Relaxed structures: BaMg2Au4Zn

The amount of Al in BaMg2Au4Zn was varied, by putting it in place of one Mg atom in cells of 32 and 16 atoms. In each cell the atoms and the lattice relaxed.

BaMg2Au4Zn (R-3m), relaxed in PBEsol (VASP):
{"group": "R-3m", "cell": {"a": 4.526, "c": 28.558}, "sites": [["Au", "6c", 0, 0, 0.1343], ["Au", "6c", 0, 0, 0.4078], ["Ba", "3a", 0, 0, 0], ["Mg", "6c", 0, 0, 0.2323], ["Zn", "3b", 0, 0, 0.5]]}

Al substituting for Mg in BaMg2Au4Zn (R-3m), 12.5% Al, relaxed in r2SCAN (VASP):
{"group": "R3m", "cell": {"a": 9.055, "c": 29.18}, "sites": [["Al", "3a", 0, 0, 0.764], ["Au", "3a", 0, 0, 0.1288], ["Au", "3a", 0, 0, 0.4065], ["Au", "3a", 0, 0, 0.5896], ["Au", "3a", 0, 0, 0.8559], ["Au", "9b", 0.0106, 0.5053, 0.4106], ["Au", "9b", 0.1671, 0.3343, 0.927], ["Au", "9b", 0.1688, 0.3376, 0.1994], ["Au", "9b", 0.1692, 0.3385, 0.469], ["Ba", "3a", 0, 0, 0.0024], ["Ba", "9b", 0.1681, 0.3362, 0.3334], ["Mg", "3a", 0, 0, 0.2281], ["Mg", "9b", 0.1684, 0.3368, 0.1027], ["Mg", "9b", 0.1711, 0.3422, 0.5649], ["Zn", "3a", 0, 0, 0.4974], ["Zn", "9b", 0.1719, 0.3437, 0.8355]]}

Al substituting for Mg in BaMg2Au4Zn (R-3m), 12.5% Al, relaxed in PBEsol (VASP):
{"group": "R3m", "cell": {"a": 9.014, "c": 28.668}, "sites": [["Al", "3a", 0, 0, 0.7364], ["Au", "3a", 0, 0, 0.0942], ["Au", "3a", 0, 0, 0.371], ["Au", "3a", 0, 0, 0.6431], ["Au", "3a", 0, 0, 0.9101], ["Au", "9b", 0.0014, 0.5007, 0.9057], ["Au", "9b", 0.0048, 0.5024, 0.6336], ["Au", "9b", 0.0062, 0.5031, 0.3649], ["Au", "9b", 0.1718, 0.3436, 0.4234], ["Ba", "3a", 0, 0, 0.4978], ["Ba", "9b", 0.0032, 0.5016, 0.5], ["Mg", "3a", 0, 0, 0.2704], ["Mg", "9b", 0.0032, 0.5016, 0.732], ["Mg", "9b", 0.0082, 0.5041, 0.2673], ["Zn", "3a", 0, 0, 0.0027], ["Zn", "9b", 0.0102, 0.5051, 0.9979]]}

Al substituting for Mg in BaMg2Au4Zn (R-3m), 25% Al, relaxed in r2SCAN (VASP):
16
Lattice="-4.5026 0 0 2.2513 -3.8994 0 0 2.5996 19.5594" pbc="T T T"
Au -2.251 -1.3 2.159
Mg 0 -2.6 2.958
Au 0 0 3.955
Zn -2.251 -1.3 4.856
Au 0 -2.6 5.766
Mg 0 0 6.764
Au -2.251 -1.3 7.552
Ba 0 -2.6 9.77
Au 0 0 11.912
Mg -2.251 -1.3 12.824
Au -2.251 1.3 14.005
Zn 0 0 14.584
Au -2.251 -1.3 15.678
Al -2.251 1.3 16.712
Au 0 0 17.266
Ba -2.251 -1.3 19.493

Al substituting for Mg in BaMg2Au4Zn (R-3m), 25% Al, relaxed in PBEsol (VASP):
16
Lattice="-4.4834 0 0 2.2417 -3.8828 0 0 2.5885 19.2104" pbc="T T T"
Au -2.242 -1.294 2.109
Mg 0 -2.589 2.874
Au 0 0 3.875
Zn -2.242 -1.294 4.771
Au 0 -2.589 5.676
Mg 0 0 6.678
Au -2.242 -1.294 7.432
Ba 0 -2.589 9.593
Au 0 0 11.683
Mg -2.242 -1.294 12.562
Au -2.242 1.294 13.733
Zn 0 0 14.328
Au -2.242 -1.294 15.411
Al -2.242 1.294 16.433
Au 0 0 16.977
Ba -2.242 -1.294 19.153
